Relaxed structures: MgB7

In MgB7, one B atom in 56 (site 1 of 5) was replaced by O, P or Cl. All runs used one cell of 64 atoms, in which the atoms and the lattice relaxed.

MgB7 (C2/m), relaxed in r2SCAN+D3(BJ)-ATM:
{"group": "C2/m", "cell": {"a": 10.026, "b": 10.401, "c": 5.943, "beta": 126.33}, "sites": [["B", "8j", 0.0737, 0.1674, 0.8236], ["B", "8j", 0.0867, 0.3139, 0.9924], ["B", "8j", 0.0867, 0.3139, 0.6811], ["B", "8j", 0.1347, 0.1083, 0.3846], ["B", "8j", 0.2053, 0.1719, 0.7083], ["B", "8j", 0.2053, 0.1719, 0.2023], ["B", "8j", 0.2256, 0.4163, 0.9757], ["Mg", "2a", 0, 0, 0], ["Mg", "2c", 0, 0, 0.5], ["Mg", "4i", 0.1141, 0.5, 0.3641]]}

O substituting for B (site 1 of 5) in MgB7 (C2/m), 1 in 56, spin-polarized, relaxed in r2SCAN (doubtful: the result may have an error that comes from the set-up or the analysis):
64
Lattice="2.9974 5.2499 -4.0849 -2.9984 5.2036 4.0244 5.998 -0.0474 8.1109" pbc="T T T"
O 2.998 5.331 -2.059
B 2.998 6.27 -0.937
B 1.405 6.015 -0.373
B 4.589 6.001 -0.363
B -0.012 7.002 0.145
B -0.004 8.755 0.193
B 1.434 4.393 0.322
B 4.556 4.377 0.329
B 2.987 3.716 0.886
Mg 3.004 7.813 0.938
B -0.955 5.922 1.261
B 0.911 5.898 1.288
B 5.088 5.883 1.305
B 1.116 9.817 1.302
B -0.031 4.394 1.387
B 6.025 4.364 1.409
Mg 1.401 2.548 1.954
Mg -1.433 2.557 1.984
Mg 4.499 2.63 2.027
B 2.988 4.355 2.574
B 2.07 5.889 2.687
B 3.933 5.88 2.69
B 2.205 9.731 2.672
Mg 0.003 7.746 2.87
B -0.013 3.847 3.062
B 6.005 3.762 3.12
B 1.531 4.398 3.646
B 4.474 4.406 3.66
B -1.546 4.475 3.657
B 7.529 4.48 3.668
B 3.016 6.951 3.814
B 3.057 8.688 3.819
B 3.009 1.726 4.245
B 2.998 3.479 4.215
B -1.445 6.119 4.237
B 7.437 6.119 4.244
B 1.532 6.035 4.38
B 4.467 6.033 4.383
B 0.012 6.724 4.941
B 5.98 6.729 4.936
Mg 6.016 2.565 5.18
B 2.077 4.554 5.338
B 3.914 4.555 5.339
B 3.948 0.656 5.36
B 7.876 4.574 5.387
B 2.998 6.087 5.44
Mg 4.515 7.84 6.077
B 0.021 6.059 6.64
B 5.974 6.073 6.633
B 5.068 0.68 6.743
B 0.987 4.53 6.763
B 6.789 4.507 6.753
B 5.01 4.551 6.759
Mg 3.044 2.62 6.994
B 2.998 6.7 7.134
B 1.498 6.019 7.711
B 4.499 6.031 7.704
B 5.979 1.736 7.901
B 5.938 3.458 7.881
B 4.49 4.391 8.45
B 1.512 4.377 8.455
B 3.007 3.705 9.054
B 3.006 4.331 10.725
B 3.92 5.892 10.764

O substituting for B (site 1 of 5) in MgB7 (C2/m), 1 in 56, spin-polarized, relaxed in PBEsol (doubtful):
64
Lattice="2.9927 5.2304 -4.0702 -2.9945 5.1878 4.0138 5.9882 -0.0448 8.0847" pbc="T T T"
O 2.996 5.307 -2.047
B 2.993 6.245 -0.929
B 1.399 5.997 -0.373
B 4.585 5.982 -0.363
B -0.016 6.977 0.144
B -0.006 8.727 0.192
B 1.433 4.378 0.324
B 4.547 4.363 0.332
B 2.981 3.695 0.879
Mg 2.997 7.793 0.958
B -0.951 5.905 1.262
B 0.91 5.882 1.289
B 5.078 5.866 1.304
B 1.119 9.789 1.293
B -0.03 4.381 1.387
B 6.014 4.351 1.414
Mg -1.424 2.543 1.983
Mg 1.394 2.535 1.953
Mg 4.49 2.621 2.022
B 2.983 4.341 2.562
B 2.068 5.871 2.679
B 3.925 5.863 2.682
B 2.201 9.7 2.668
Mg 0.001 7.738 2.841
B 5.995 3.741 3.118
B -0.012 3.84 3.061
B 1.531 4.385 3.636
B 4.466 4.392 3.649
B -1.547 4.458 3.639
B 7.518 4.461 3.648
B 3.011 6.929 3.81
B 3.051 8.663 3.817
B 3.005 1.721 4.228
B 2.994 3.469 4.2
B -1.441 6.095 4.226
B 7.421 6.091 4.232
B 1.53 6.016 4.371
B 4.46 6.013 4.375
B 0.011 6.712 4.92
B 5.971 6.72 4.916
Mg 6.009 2.563 5.182
B 3.935 0.66 5.348
B 2.074 4.539 5.326
B 3.908 4.54 5.326
B 7.858 4.567 5.363
B 2.993 6.068 5.433
Mg 4.505 7.813 6.06
B 0.021 6.04 6.615
B 5.96 6.054 6.608
B 5.062 0.678 6.718
B 0.986 4.517 6.745
B 5.001 4.535 6.739
B 6.776 4.495 6.732
Mg 3.04 2.609 6.952
B 2.991 6.688 7.12
B 1.496 6.003 7.689
B 4.489 6.012 7.681
B 5.971 1.724 7.88
B 5.928 3.447 7.863
B 1.509 4.365 8.437
B 4.482 4.378 8.429
B 3.003 3.681 9.018
B 2.999 4.315 10.684
B 3.91 5.873 10.727

O substituting for B (site 1 of 5) in MgB7 (C2/m), 1 in 56, spin-polarized, relaxed in r2SCAN+D3(BJ)-ATM (doubtful: the result may have an error that comes from the set-up or the analysis):
64
Lattice="2.9904 5.2317 -4.0742 -2.9915 5.1866 4.0151 5.9841 -0.0463 8.091" pbc="T T T"
O 2.992 5.317 -2.052
B 2.991 6.258 -0.932
B 1.403 5.997 -0.371
B 4.578 5.983 -0.361
B -0.012 6.978 0.145
B -0.004 8.724 0.195
B 1.432 4.377 0.321
B 4.544 4.363 0.328
B 2.981 3.699 0.882
Mg 2.998 7.784 0.944
B -0.953 5.904 1.26
B 0.91 5.881 1.288
B 5.076 5.867 1.303
B 1.112 9.783 1.299
B 6.01 4.349 1.408
B -0.029 4.378 1.385
Mg 1.398 2.539 1.949
Mg -1.429 2.547 1.979
Mg 4.489 2.621 2.021
B 2.982 4.339 2.566
B 2.066 5.871 2.68
B 3.924 5.863 2.683
B 2.199 9.698 2.665
Mg 0.003 7.723 2.858
B 5.991 3.743 3.115
B -0.012 3.829 3.057
B 1.527 4.383 3.637
B -1.542 4.457 3.649
B 4.464 4.391 3.652
B 7.51 4.463 3.66
B 3.01 6.93 3.805
B 3.049 8.66 3.811
B 3.002 1.722 4.234
B 2.991 3.467 4.205
B -1.442 6.099 4.228
B 7.418 6.098 4.234
B 1.529 6.017 4.368
B 4.458 6.015 4.372
B 0.013 6.705 4.927
B 5.966 6.713 4.922
Mg 5.998 2.557 5.174
B 3.939 0.657 5.348
B 2.072 4.537 5.326
B 3.906 4.539 5.327
B 7.86 4.558 5.375
B 2.992 6.069 5.428
Mg 4.504 7.813 6.062
B 0.021 6.04 6.623
B 5.96 6.054 6.616
B 5.056 0.679 6.726
B 0.985 4.514 6.746
B 4.999 4.534 6.743
B 6.774 4.491 6.736
Mg 3.033 2.614 6.97
B 2.991 6.683 7.119
B 1.496 6 7.693
B 4.488 6.012 7.687
B 5.964 1.729 7.883
B 5.925 3.445 7.863
B 1.509 4.362 8.436
B 4.48 4.376 8.43
B 3 3.688 9.03
B 2.998 4.316 10.699
B 3.91 5.874 10.738

P substituting for B (site 1 of 5) in MgB7 (C2/m), 1 in 56, relaxed in r2SCAN:
64
Lattice="2.9905 5.2805 -4.0507 -2.959 5.2733 4.0642 5.9837 0.0286 8.14" pbc="T T T"
P 3.164 6.039 -2.563
B 3.005 6.821 -0.827
B 1.48 6.074 -0.355
B 4.531 6.118 -0.317
B 0.012 6.995 0.184
B 0.023 8.739 0.219
B 1.48 4.436 0.361
B 4.522 4.481 0.398
B 3.01 3.824 0.95
Mg 2.904 7.995 1.23
B -0.907 5.916 1.315
B 0.946 5.915 1.321
B 0.014 4.383 1.415
B 5.987 4.432 1.446
B 5.063 5.968 1.356
B 0.909 9.506 1.513
Mg 4.499 2.669 2.042
Mg 1.594 2.732 2.154
B 3.019 4.445 2.652
B 2.073 5.953 2.742
B 3.945 5.968 2.752
B 2.085 9.891 2.784
Mg 0.109 7.806 2.984
B 0.004 3.822 3.148
B 5.979 3.817 3.125
B 7.487 4.42 3.724
B 1.536 4.482 3.727
B 4.479 4.485 3.714
B -1.514 4.486 3.769
B 3.019 7.053 3.868
B 3.033 8.825 3.893
B 2.999 1.776 4.278
B 3.008 3.551 4.287
B -1.416 6.32 4.269
B 1.551 6.125 4.438
B 4.491 6.121 4.436
B 7.505 6.115 4.428
B 0.049 6.818 5.011
B 6.01 6.78 5.022
Mg 5.952 2.686 5.15
B 3.921 0.676 5.386
B 7.911 4.485 5.397
B 2.076 4.641 5.404
B 3.935 4.64 5.401
B 3.015 6.171 5.498
Mg 4.502 7.939 6.085
Mg 7.437 7.994 6.178
B 5.064 0.75 6.742
B 0.024 6.163 6.699
B 5.99 6.177 6.713
B 0.953 4.629 6.807
B 6.886 4.632 6.81
B 5.047 4.665 6.812
Mg 3.155 2.68 7.047
B 3.014 6.778 7.19
B 5.923 1.865 7.719
B 1.498 6.115 7.76
B 4.521 6.125 7.771
B 5.958 3.571 7.9
B 1.5 4.476 8.493
B 4.514 4.49 8.498
B 3.006 3.835 9.074
B 2.976 4.437 10.787
B 3.974 5.963 10.85

P substituting for B (site 1 of 5) in MgB7 (C2/m), 1 in 56, relaxed in PBEsol:
64
Lattice="2.9866 5.2611 -4.034 -2.9571 5.257 4.0501 5.98 0.0295 8.1107" pbc="T T T"
P 3.156 6.026 -2.538
B 2.999 6.817 -0.811
B 1.478 6.055 -0.352
B 4.524 6.098 -0.319
B 0.01 6.973 0.185
B 0.018 8.715 0.211
B 1.478 4.42 0.364
B 4.517 4.465 0.397
B 3.007 3.806 0.941
B -0.907 5.898 1.312
B 0.943 5.896 1.323
Mg 2.928 7.966 1.254
B 0.012 4.367 1.418
B 5.98 4.414 1.446
B 5.058 5.946 1.353
B 0.919 9.485 1.495
Mg 4.495 2.66 2.035
Mg 1.595 2.725 2.142
B 3.016 4.429 2.639
B 2.07 5.933 2.73
B 3.938 5.948 2.741
B 2.083 9.863 2.771
Mg 0.097 7.787 2.954
B 0.005 3.793 3.147
B 5.973 3.798 3.121
B 7.481 4.412 3.705
B -1.51 4.472 3.75
B 1.534 4.466 3.712
B 4.474 4.469 3.699
B 3.014 7.028 3.857
B 3.028 8.797 3.883
B 2.996 1.77 4.261
B 3.006 3.541 4.27
B -1.41 6.292 4.253
B 1.549 6.104 4.425
B 4.486 6.102 4.423
B 7.493 6.091 4.417
B 0.05 6.8 4.988
B 6.002 6.766 5
Mg 5.947 2.673 5.149
B 3.915 0.675 5.37
B 7.908 4.469 5.378
B 2.076 4.626 5.387
B 3.932 4.626 5.385
B 3.012 6.153 5.485
Mg 4.495 7.911 6.064
Mg 7.428 7.967 6.157
B 5.057 0.735 6.723
B 0.023 6.147 6.672
B 5.986 6.156 6.685
B 0.951 4.617 6.783
B 5.045 4.646 6.787
B 6.882 4.614 6.788
Mg 3.152 2.674 7.001
B 3.01 6.763 7.171
B 5.922 1.847 7.713
B 1.496 6.098 7.732
B 4.518 6.105 7.742
B 5.956 3.558 7.882
B 1.497 4.463 8.466
B 4.51 4.475 8.471
B 3.003 3.816 9.035
B 2.977 4.42 10.741
B 3.966 5.942 10.809

P substituting for B (site 1 of 5) in MgB7 (C2/m), 1 in 56, relaxed in r2SCAN+D3(BJ)-ATM:
64
Lattice="2.9834 5.2616 -4.0386 -2.9526 5.2564 4.0541 5.9724 0.0298 8.1193" pbc="T T T"
P 3.157 6.019 -2.552
B 2.998 6.804 -0.82
B 1.477 6.054 -0.352
B 4.52 6.099 -0.315
B 0.011 6.972 0.185
B 0.022 8.71 0.217
B 1.478 4.419 0.362
B 4.512 4.465 0.398
B 3.004 3.805 0.945
Mg 2.899 7.967 1.232
B -0.906 5.897 1.313
B 0.944 5.896 1.321
B 0.014 4.366 1.415
B 5.974 4.415 1.446
B 5.053 5.949 1.355
B 0.908 9.474 1.51
Mg 4.49 2.66 2.038
Mg 1.592 2.723 2.149
B 3.013 4.429 2.643
B 2.069 5.936 2.735
B 3.937 5.95 2.746
B 2.08 9.858 2.777
Mg 0.106 7.78 2.972
B 0.005 3.804 3.144
B 5.966 3.799 3.121
B 7.471 4.404 3.715
B 1.533 4.467 3.717
B 4.471 4.469 3.705
B -1.508 4.472 3.76
B 3.013 7.03 3.86
B 3.027 8.796 3.886
B 2.993 1.771 4.267
B 3.001 3.54 4.275
B -1.41 6.3 4.259
B 1.547 6.107 4.428
B 4.483 6.103 4.426
B 7.488 6.095 4.419
B 0.05 6.802 4.997
B 5.998 6.764 5.01
Mg 5.938 2.678 5.146
B 3.913 0.676 5.374
B 7.895 4.468 5.385
B 2.072 4.625 5.391
B 3.927 4.623 5.389
B 3.009 6.153 5.488
Mg 4.493 7.913 6.071
Mg 7.422 7.968 6.165
B 5.054 0.749 6.724
B 0.024 6.145 6.681
B 5.979 6.157 6.695
B 0.953 4.614 6.79
B 5.037 4.647 6.794
B 6.873 4.615 6.794
Mg 3.14 2.672 7.022
B 3.008 6.762 7.176
B 5.912 1.858 7.704
B 1.496 6.097 7.742
B 4.511 6.106 7.752
B 5.948 3.559 7.883
B 1.499 4.461 8.473
B 4.505 4.474 8.477
B 3.002 3.817 9.048
B 2.972 4.422 10.756
B 3.967 5.947 10.823

Cl substituting for B (site 1 of 5) in MgB7 (C2/m), 1 in 56, relaxed in r2SCAN (doubtful: the result may have an error that comes from the set-up or the analysis):
64
Lattice="3.0027 5.2875 -4.0551 -3.0007 5.3272 4.1073 6.0112 0.0421 8.1682" pbc="T T T"
B 2.996 6.898 -0.652
B 1.473 6.134 -0.289
B 4.519 6.135 -0.293
B -0.011 7.032 0.29
B 1.469 4.455 0.372
B 4.525 4.475 0.379
B -0.014 8.793 0.453
B 3.009 3.809 0.94
Cl 0.003 1.348 1.45
B 0.005 4.355 1.432
B 5.994 4.437 1.44
B -0.902 5.889 1.362
B 0.935 5.907 1.373
B 5.06 5.963 1.366
Mg 3.144 8.065 1.401
B 1.191 9.657 1.365
Mg 1.639 2.742 2.241
B 3.019 4.461 2.689
B -1.974 6.03 2.764
B 2.053 5.967 2.778
B 3.939 5.981 2.782
B 2.086 9.972 2.803
Mg -0.343 8.017 2.968
B 5.985 3.865 3.125
B 0.006 3.786 3.22
B 7.537 4.448 3.717
B -1.549 4.464 3.757
B 1.523 4.515 3.779
B 4.482 4.508 3.75
B 3 7.088 3.894
B 3.01 8.883 3.933
B 3.009 1.782 4.314
B 3.012 3.574 4.34
B 7.15 5.948 4.335
B -1.178 5.983 4.333
B 1.545 6.163 4.481
B 4.461 6.16 4.482
Mg 6.122 2.576 5.06
B 0.045 6.852 5.065
B 5.955 6.853 5.074
B 3.909 0.664 5.41
B 7.779 4.407 5.392
B 3.944 4.687 5.447
B 2.068 4.683 5.459
B 3.002 6.208 5.537
Mg 4.462 8.01 6.127
Mg 1.524 7.998 6.152
Mg 7.372 8.071 6.341
B 4.975 0.754 6.831
B 6.918 4.75 6.842
B -0.002 6.23 6.773
B 5.998 6.27 6.792
B 0.94 4.709 6.875
B 5.067 4.759 6.853
Mg 3.512 2.717 7.113
B 3.001 6.794 7.229
B 6.024 2 7.371
B 1.475 6.174 7.836
B 4.535 6.173 7.848
B 6.002 3.633 7.861
B 1.478 4.531 8.552
B 4.539 4.511 8.553
B 2.994 3.869 9.105
B 2.983 4.489 10.846

Cl substituting for B (site 1 of 5) in MgB7 (C2/m), 1 in 56, relaxed in PBEsol (doubtful: the result may have an error that comes from the set-up or the analysis):
64
Lattice="2.9862 5.2548 -4.0294 -2.9869 5.3118 4.1022 5.9787 0.0563 8.1357" pbc="T T T"
B 2.979 6.9 -0.604
B 1.474 6.093 -0.292
B 4.485 6.112 -0.284
B -0.011 6.988 0.266
B 1.463 4.424 0.38
B 4.494 4.462 0.397
B -0.012 8.746 0.379
B 2.989 3.789 0.952
Cl 0.014 1.42 1.403
B 0.004 4.329 1.439
B -0.902 5.866 1.359
B 0.927 5.882 1.371
B 5.03 5.942 1.374
Mg 3.014 8.064 1.441
B 1.075 9.658 1.391
B 5.962 4.416 1.45
Mg 1.647 2.745 2.278
B 3.004 4.457 2.683
B -1.985 5.964 2.758
B 2.036 5.953 2.778
B 3.918 5.97 2.78
B 2.034 9.94 2.812
Mg -0.193 7.986 2.962
B 5.956 3.84 3.13
B 0 3.76 3.226
B 7.499 4.433 3.7
B -1.539 4.455 3.742
B 4.461 4.498 3.744
B 1.506 4.507 3.775
B 2.977 7.067 3.898
B 2.982 8.855 3.942
B 2.992 1.783 4.293
B 2.993 3.571 4.326
B 7.192 5.948 4.356
B -1.257 5.987 4.365
B 1.521 6.146 4.479
B 4.444 6.143 4.474
Mg 6.155 2.615 5.098
B 0.021 6.843 5.054
B 5.94 6.838 5.052
B 3.89 0.676 5.387
B 7.851 4.43 5.388
B 3.921 4.672 5.434
B 2.051 4.67 5.452
B 2.983 6.192 5.532
Mg 1.511 7.971 6.15
Mg 4.436 7.972 6.117
Mg 7.318 8.038 6.353
B -0.014 6.214 6.75
B 4.97 0.726 6.793
B 5.049 4.725 6.819
B 6.91 4.716 6.809
B 5.973 6.231 6.75
B 0.919 4.7 6.854
Mg 3.399 2.698 7.042
B 2.982 6.784 7.228
B 5.99 1.942 7.457
B 5.977 3.616 7.837
B 4.51 6.143 7.813
B 1.462 6.16 7.811
B 1.465 4.523 8.527
B 4.517 4.488 8.519
B 2.979 3.843 9.061
B 2.962 4.468 10.792

Cl substituting for B (site 1 of 5) in MgB7 (C2/m), 1 in 56, relaxed in r2SCAN+D3(BJ)-ATM (doubtful: the result may have an error that comes from the set-up or the analysis):
64
Lattice="2.993 5.2663 -4.0422 -2.9935 5.3102 4.098 5.9929 0.0434 8.145" pbc="T T T"
B 2.986 6.88 -0.643
B 1.47 6.109 -0.29
B 4.502 6.114 -0.291
B -0.012 7.005 0.284
B 1.466 4.435 0.372
B 4.509 4.458 0.38
B -0.014 8.759 0.437
B 2.999 3.79 0.939
Cl 0.003 1.357 1.436
B 0.005 4.337 1.431
B 5.976 4.418 1.44
B -0.902 5.87 1.36
B 0.931 5.888 1.37
B 5.043 5.943 1.365
Mg 3.107 8.042 1.405
B 1.167 9.625 1.369
Mg 1.635 2.735 2.242
B 3.01 4.446 2.682
B 2.045 5.949 2.772
B -1.974 6.004 2.757
B 3.926 5.964 2.775
B 2.071 9.936 2.799
Mg -0.309 7.988 2.957
B 5.967 3.844 3.12
B 0.004 3.769 3.214
B -1.543 4.449 3.748
B 7.513 4.43 3.706
B 4.469 4.492 3.741
B 1.516 4.5 3.771
B 2.988 7.065 3.887
B 2.998 8.851 3.926
B 3 1.778 4.301
B 3.003 3.562 4.328
B 7.141 5.931 4.328
B -1.194 5.97 4.331
B 1.534 6.144 4.472
B 4.449 6.141 4.471
Mg 6.108 2.58 5.061
B 0.037 6.837 5.052
B 5.94 6.835 5.059
B 3.897 0.665 5.394
B 7.775 4.392 5.38
B 2.06 4.665 5.448
B 3.932 4.67 5.434
B 2.991 6.188 5.526
Mg 1.517 7.97 6.138
Mg 4.448 7.98 6.114
Mg 7.347 8.042 6.329
B 4.963 0.748 6.809
B 5.053 4.736 6.832
B 6.903 4.727 6.82
B -0.005 6.212 6.754
B 5.98 6.245 6.768
B 0.935 4.694 6.856
Mg 3.473 2.705 7.08
B 2.99 6.777 7.215
B 6.004 1.982 7.373
B 5.985 3.617 7.841
B 1.469 6.156 7.816
B 4.519 6.151 7.826
B 1.473 4.516 8.529
B 4.524 4.491 8.529
B 2.984 3.849 9.078
B 2.972 4.47 10.815
